Monoclinic W3GeSi5 from first principles

This crystal was built from Ta3GeSi5 (C2; itself made from TaSi2 by substitution) by replacing Ta by W.

VASP relaxed the cell in PBEsol, with PBE PAW potentials (Si, Ge_d, W_sv), a 500 eV cutoff, Gaussian smearing of 0.1 eV. A copy was also relaxed with the machine-learned potential SevenNet-0.

Computing times, on virtual CPUs of a shared server
Method | k-points | One run
PBEsol (VASP) | 7×7×5 | not given
r2SCAN (GPAW) | 7×7×5 | 4.5 min on 8 CPUs
SevenNet-0 | n/a | under 1 s on 1 CPU
One run is the wall time to compute the 9-atom cell from scratch, at fixed geometry with those k-points, plus any analysis of its bands, orbitals and charges, which differs between methods.

The crystal is monoclinic (C2). Its primitive cell in extended XYZ format, in Å:
9
Lattice="2.3086 -3.9914 0.0059 2.3086 3.9914 0.0059 0.0159 0 6.6353" pbc="T T T"
Si 3.494 -0.654 4.439
Si 2.309 2.678 0.006
Si 3.473 0.644 2.25
Si 1.16 0.644 4.397
Si 1.139 -0.654 2.208
Ge 2.309 -2.684 0.006
W 1.171 2.007 2.23
W 2.309 0.003 0.006
W 3.462 2.007 4.417

Method | Formation energy (eV/atom) | Volume per atom (Å³) | Bulk modulus (GPa)
PBEsol | −0.292 | 13.59 | n/a
SevenNet-0 | −0.311 | 13.98 | 206

It has no band gap in PBEsol. Local-orbital PBE in the program SIESTA disagrees on the formation energy, giving −0.169 eV/atom.

At 0 K, SevenNet-0 finds no imaginary vibration in a supercell of 72 atoms.